Relaxed structures: LaCuIrGe2

Films of LaCuIrGe2 with (100) faces were cut to different thicknesses. Each has the bulk's composition, and bare surfaces. The in-plane lattice was held at the bulk's, and all atoms relaxed.

LaCuIrGe2 (I-4m2), relaxed in r2SCAN+SOC:
{"group": "I-4m2", "cell": {"a": 4.226, "c": 10.411}, "sites": [["Cu", "2c", 0, 0.5, 0.25], ["Ge", "4e", 0, 0, 0.3731], ["Ir", "2d", 0, 0.5, 0.75], ["La", "2a", 0, 0, 0]]}

The (100) surface of LaCuIrGe2 (I-4m2), 4.2 Å film, relaxed in r2SCAN:
10
Lattice="4.2241 0 0 0 10.4224 0 0 0 15.0868" pbc="T T F"
Ge 2.112 1.164 5.85
Cu 0 2.316 6.236
Ge 2.112 8.957 6.599
La 2.112 5.562 6.846
Ir 0 8.057 7.385
Ir 2.112 2.846 7.702
La 0 0.351 8.241
Ge 0 3.746 8.488
Cu 2.112 7.527 8.851
Ge 0 6.375 9.237

The (100) surface of LaCuIrGe2 (I-4m2), 4.2 Å film, relaxed in PBEsol:
10
Lattice="4.1735 0 0 0 10.4025 0 0 0 15.0868" pbc="T T F"
Ge 2.087 1.139 5.834
Cu 0 2.322 6.224
Ge 2.087 8.949 6.59
La 2.087 5.566 6.883
Ir 0 8.029 7.394
Ir 2.087 2.828 7.693
La 0 0.365 8.204
Ge 0 3.748 8.497
Cu 2.087 7.523 8.863
Ge 0 6.34 9.253

The (100) surface of LaCuIrGe2 (I-4m2), 4.2 Å film, relaxed in r2SCAN+SOC:
10
Lattice="4.2255 0 0 0 10.4109 0 0 0 15.0868" pbc="T T F"
Ge 2.113 1.165 5.84
Cu 0 2.317 6.225
Ge 2.113 8.942 6.617
La 2.113 5.574 6.841
Ir 0 8.028 7.386
Ir 2.113 2.823 7.701
La 0 0.369 8.246
Ge 0 3.737 8.469
Cu 2.113 7.523 8.861
Ge 0 6.37 9.247

The (100) surface of LaCuIrGe2 (I-4m2), 6.3 Å film, relaxed in r2SCAN:
15
Lattice="4.2241 0 0 0 10.4224 0 0 0 17.1736" pbc="T T F"
Ge 2.112 8.923 6.185
Ge 2.112 1.356 6.525
La 2.112 5.556 6.457
Ir 0 7.877 6.625
Cu 0 2.388 6.862
Ir 2.112 2.681 8.587
Ge 0 4.024 8.587
Ge 0 6.508 8.587
Cu 2.112 7.782 8.587
La 0 10.183 8.587
Cu 0 2.388 10.311
Ir 0 7.877 10.549
Ge 2.112 1.356 10.649
La 2.112 5.556 10.717
Ge 2.112 8.923 10.989

The (100) surface of LaCuIrGe2 (I-4m2), 6.3 Å film, relaxed in PBEsol:
15
Lattice="4.1735 0 0 0 10.4025 0 0 0 17.1736" pbc="T T F"
Ge 2.087 8.935 6.188
La 2.087 5.556 6.484
Ge 2.087 1.304 6.556
Ir 0 7.865 6.631
Cu 0 2.364 6.896
Ir 2.087 2.686 8.587
Ge 0 4.036 8.587
Ge 0 6.5 8.587
Cu 2.087 7.791 8.587
La 0 10.157 8.587
Cu 0 2.364 10.278
Ir 0 7.865 10.542
Ge 2.087 1.304 10.617
La 2.087 5.556 10.69
Ge 2.087 8.935 10.985

The (100) surface of LaCuIrGe2 (I-4m2), 6.3 Å film, relaxed in r2SCAN+SOC:
15
Lattice="4.2255 0 0 0 10.4109 0 0 0 17.1736" pbc="T T F"
Ge 2.113 8.914 6.183
Ge 2.113 1.351 6.515
La 2.113 5.551 6.454
Ir 0 7.869 6.626
Cu 0 2.387 6.857
Ir 2.113 2.667 8.587
Ge 0 4.014 8.587
Ge 0 6.5 8.587
Cu 2.113 7.78 8.587
La 0 10.184 8.587
Cu 0 2.387 10.317
Ir 0 7.869 10.548
Ge 2.113 1.351 10.659
La 2.113 5.551 10.72
Ge 2.113 8.914 10.99

The (100) surface of LaCuIrGe2 (I-4m2), 8.3 Å film, relaxed in r2SCAN:
20
Lattice="4.2241 0 0 0 10.4224 0 0 0 19.2605" pbc="T T F"
Ge 2.112 1.211 6.21
Ge 2.112 8.909 6.271
Cu 0 2.244 6.642
La 2.112 5.656 6.649
Ir 0 7.883 6.873
Ir 2.112 2.698 8.178
Ge 0 3.993 8.424
La 0 10.281 8.466
Cu 2.112 7.845 8.737
Ge 0 6.604 8.957
Ge 2.112 1.393 10.303
Cu 0 2.634 10.523
La 2.112 5.07 10.795
Ge 2.112 9.204 10.837
Ir 0 7.909 11.083
Ir 2.112 2.672 12.387
La 0 0.445 12.611
Cu 2.112 7.455 12.619
Ge 0 3.697 12.99
Ge 0 6.422 13.051

The (100) surface of LaCuIrGe2 (I-4m2), 8.3 Å film, relaxed in PBEsol:
20
Lattice="4.1735 0 0 0 10.4025 0 0 0 19.2605" pbc="T T F"
Ge 2.087 1.181 6.241
Ge 2.087 8.908 6.312
Cu 0 2.227 6.674
La 2.087 5.667 6.678
Ir 0 7.852 6.917
Ir 2.087 2.708 8.192
Ge 0 4.02 8.408
La 0 10.247 8.479
Cu 2.087 7.835 8.794
Ge 0 6.568 8.989
Ge 2.087 1.367 10.272
Cu 0 2.634 10.467
La 2.087 5.046 10.781
Ge 2.087 9.221 10.853
Ir 0 7.91 11.068
Ir 2.087 2.651 12.343
La 0 0.466 12.583
Cu 2.087 7.428 12.586
Ge 0 3.707 12.949
Ge 0 6.382 13.019

The (100) surface of LaCuIrGe2 (I-4m2), 8.3 Å film, relaxed in r2SCAN+SOC:
20
Lattice="4.2255 0 0 0 10.4109 0 0 0 19.2605" pbc="T T F"
Ge 2.113 1.21 6.204
Ge 2.113 8.899 6.261
Cu 0 2.248 6.642
La 2.113 5.647 6.641
Ir 0 7.871 6.865
Ir 2.113 2.694 8.175
Ge 0 3.984 8.441
La 0 10.274 8.469
Cu 2.113 7.836 8.72
Ge 0 6.598 8.949
Ge 2.113 1.392 10.311
Cu 0 2.631 10.54
La 2.113 5.069 10.792
Ge 2.113 9.189 10.82
Ir 0 7.899 11.085
Ir 2.113 2.666 12.396
La 0 0.441 12.619
Cu 2.113 7.453 12.618
Ge 0 3.693 12.999
Ge 0 6.416 13.056
